Relaxed structures: In4PAsSb2

In In4PAsSb2, every Sb atom was replaced by N or Bi. Each began in the structure of In4PAsSb2, and the atoms and the lattice relaxed within its symmetry.

In4PAsSb2 (P-42m), relaxed in r2SCAN (VASP):
{"group": "P-42m", "cell": {"a": 6.277, "c": 6.293}, "sites": [["As", "1a", 0, 0, 0], ["In", "4n", 0.2544, 0.2544, 0.7708], ["P", "1d", 0.5, 0.5, 0], ["Sb", "2f", 0, 0.5, 0.5]]}

In4PAsSb2 (P-42m), relaxed in PBEsol (VASP):
{"group": "P-42m", "cell": {"a": 6.247, "c": 6.263}, "sites": [["As", "1a", 0, 0, 0], ["In", "4n", 0.2546, 0.2546, 0.771], ["P", "1d", 0.5, 0.5, 0], ["Sb", "2f", 0, 0.5, 0.5]]}

In4PAsSb2 (P-42m), relaxed in SG4 (VASP):
{"group": "P-42m", "cell": {"a": 6.238, "c": 6.254}, "sites": [["As", "1a", 0, 0, 0], ["In", "4n", 0.2547, 0.2547, 0.7715], ["P", "1d", 0.5, 0.5, 0], ["Sb", "2f", 0, 0.5, 0.5]]}

In4PAsN2 (P-42m), relaxed in SG4 (VASP):
{"group": "P-42m", "cell": {"a": 5.48, "c": 5.459}, "sites": [["As", "1a", 0, 0, 0], ["In", "4n", 0.2537, 0.2537, 0.7032], ["N", "2f", 0, 0.5, 0.5], ["P", "1d", 0.5, 0.5, 0]]}

In4PAsBi2 (P-42m), relaxed in PBEsol (VASP):
{"group": "P-42m", "cell": {"a": 6.32, "c": 6.4}, "sites": [["As", "1a", 0, 0, 0], ["Bi", "2f", 0, 0.5, 0.5], ["In", "4n", 0.2548, 0.2548, 0.7779], ["P", "1d", 0.5, 0.5, 0]]}

In4PAsBi2 (P-42m), relaxed in SG4 (VASP):
{"group": "P-42m", "cell": {"a": 6.312, "c": 6.393}, "sites": [["As", "1a", 0, 0, 0], ["Bi", "2f", 0, 0.5, 0.5], ["In", "4n", 0.255, 0.255, 0.7786], ["P", "1d", 0.5, 0.5, 0]]}

In4PAsBi2 (P-42m), held on the lattice of In4PAsSb2, relaxed in r2SCAN (VASP):
{"group": "P-42m", "cell": {"a": 6.277, "c": 6.294}, "sites": [["As", "1a", 0, 0, 0], ["Bi", "2f", 0, 0.5, 0.5], ["In", "4n", 0.2546, 0.2546, 0.7781], ["P", "1d", 0.5, 0.5, 0]]}

In4PAsBi2 (P-42m), held on the lattice of In4PAsSb2, relaxed in PBEsol (VASP):
{"group": "P-42m", "cell": {"a": 6.246, "c": 6.265}, "sites": [["As", "1a", 0, 0, 0], ["Bi", "2f", 0, 0.5, 0.5], ["In", "4n", 0.2549, 0.2549, 0.7785], ["P", "1d", 0.5, 0.5, 0]]}

In4PAsBi2 (P-42m), held on the lattice of In4PAsSb2, relaxed in SG4 (VASP):
{"group": "P-42m", "cell": {"a": 6.238, "c": 6.256}, "sites": [["As", "1a", 0, 0, 0], ["Bi", "2f", 0, 0.5, 0.5], ["In", "4n", 0.255, 0.255, 0.7792], ["P", "1d", 0.5, 0.5, 0]]}
